Relaxed structures: SnO2

In SnO2, one Sn atom in 8 was replaced by Li, Cu or Au. All runs used one cell of 24 atoms, in which the atoms and the lattice relaxed.

SnO2 (P42/mnm), relaxed in vdW-DF (SIESTA):
{"group": "P4_2/mnm", "cell": {"a": 4.918, "c": 3.325}, "sites": [["O", "4g", 0.1924, 0.1924, 0.5], ["Sn", "2a", 0, 0, 0]]}

Li substituting for Sn in SnO2 (P42/mnm), 1 in 8, spin-polarized, relaxed in r2SCAN (VASP):
{"group": "Immm", "cell": {"a": 6.749, "b": 6.762, "c": 12.822}, "sites": [["Li", "2a", 0, 0, 0], ["O", "4g", 0, 0.3137, 0], ["O", "4h", 0, 0.3053, 0.5], ["O", "8l", 0, 0.305, 0.2496], ["O", "8m", 0.1932, 0, 0.3742], ["O", "8m", 0.1959, 0, 0.1259], ["Sn", "2c", 0, 0, 0.5], ["Sn", "4i", 0, 0, 0.2484], ["Sn", "4j", 0, 0.5, 0.1259], ["Sn", "4j", 0, 0.5, 0.3758]]}

Li substituting for Sn in SnO2 (P42/mnm), 1 in 8, spin-polarized, relaxed in vdW-DF (SIESTA):
{"group": "Immm", "cell": {"a": 6.962, "b": 6.991, "c": 13.241}, "sites": [["Li", "2a", 0, 0, 0], ["O", "4g", 0, 0.3037, 0], ["O", "4h", 0, 0.307, 0.5], ["O", "8l", 0, 0.3064, 0.2478], ["O", "8m", 0.1918, 0, 0.3749], ["O", "8m", 0.1964, 0, 0.1256], ["Sn", "2c", 0, 0, 0.5], ["Sn", "4i", 0, 0, 0.2469], ["Sn", "4j", 0, 0.5, 0.1228], ["Sn", "4j", 0, 0.5, 0.3745]]}

Cu substituting for Sn in SnO2 (P42/mnm), 1 in 8, spin-polarized, relaxed in r2SCAN (VASP):
{"group": "Immm", "cell": {"a": 6.703, "b": 6.743, "c": 12.646}, "sites": [["Cu", "2a", 0, 0, 0], ["O", "4g", 0, 0.3056, 0], ["O", "4h", 0, 0.3033, 0.5], ["O", "8l", 0, 0.307, 0.2517], ["O", "8m", 0.1869, 0, 0.1165], ["O", "8m", 0.1934, 0, 0.3725], ["Sn", "2c", 0, 0, 0.5], ["Sn", "4i", 0, 0, 0.2461], ["Sn", "4j", 0, 0.5, 0.1243], ["Sn", "4j", 0, 0.5, 0.3775]]}

Cu substituting for Sn in SnO2 (P42/mnm), 1 in 8, spin-polarized, relaxed in vdW-DF (SIESTA):
{"group": "Immm", "cell": {"a": 6.92, "b": 6.96, "c": 13.141}, "sites": [["Cu", "2a", 0, 0, 0], ["O", "4g", 0, 0.3066, 0], ["O", "4h", 0, 0.3053, 0.5], ["O", "8l", 0, 0.3084, 0.2509], ["O", "8m", 0.188, 0, 0.1189], ["O", "8m", 0.1916, 0, 0.373], ["Sn", "2c", 0, 0, 0.5], ["Sn", "4i", 0, 0, 0.2459], ["Sn", "4j", 0, 0.5, 0.1241], ["Sn", "4j", 0, 0.5, 0.3768]]}

Au substituting for Sn in SnO2 (P42/mnm), 1 in 8, spin-polarized, relaxed in r2SCAN (VASP):
{"group": "Immm", "cell": {"a": 6.753, "b": 6.814, "c": 12.771}, "sites": [["Au", "2a", 0, 0, 0], ["O", "4g", 0, 0.3157, 0], ["O", "4h", 0, 0.3056, 0.5], ["O", "8l", 0, 0.3069, 0.2515], ["O", "8m", 0.191, 0, 0.1239], ["O", "8m", 0.1931, 0, 0.3741], ["Sn", "2c", 0, 0, 0.5], ["Sn", "4i", 0, 0, 0.2504], ["Sn", "4j", 0, 0.5, 0.1256], ["Sn", "4j", 0, 0.5, 0.3764]]}

Au substituting for Sn in SnO2 (P42/mnm), 1 in 8, spin-polarized, relaxed in PBEsol (VASP):
{"group": "Immm", "cell": {"a": 6.762, "b": 6.817, "c": 12.803}, "sites": [["Au", "2a", 0, 0, 0], ["O", "4g", 0, 0.3144, 0], ["O", "4h", 0, 0.3058, 0.5], ["O", "8l", 0, 0.3074, 0.2515], ["O", "8m", 0.1898, 0, 0.123], ["O", "8m", 0.1928, 0, 0.374], ["Sn", "2c", 0, 0, 0.5], ["Sn", "4i", 0, 0, 0.2503], ["Sn", "4j", 0, 0.5, 0.1255], ["Sn", "4j", 0, 0.5, 0.3765]]}

Au substituting for Sn in SnO2 (P42/mnm), 1 in 8, spin-polarized, relaxed in vdW-DF (SIESTA):
{"group": "Immm", "cell": {"a": 6.985, "b": 7.033, "c": 13.227}, "sites": [["Au", "2a", 0, 0, 0], ["O", "4g", 0, 0.3164, 0], ["O", "4h", 0, 0.3074, 0.5], ["O", "8l", 0, 0.3088, 0.2514], ["O", "8m", 0.1894, 0, 0.1242], ["O", "8m", 0.1915, 0, 0.3742], ["Sn", "2c", 0, 0, 0.5], ["Sn", "4i", 0, 0, 0.2505], ["Sn", "4j", 0, 0.5, 0.1256], ["Sn", "4j", 0, 0.5, 0.3764]]}
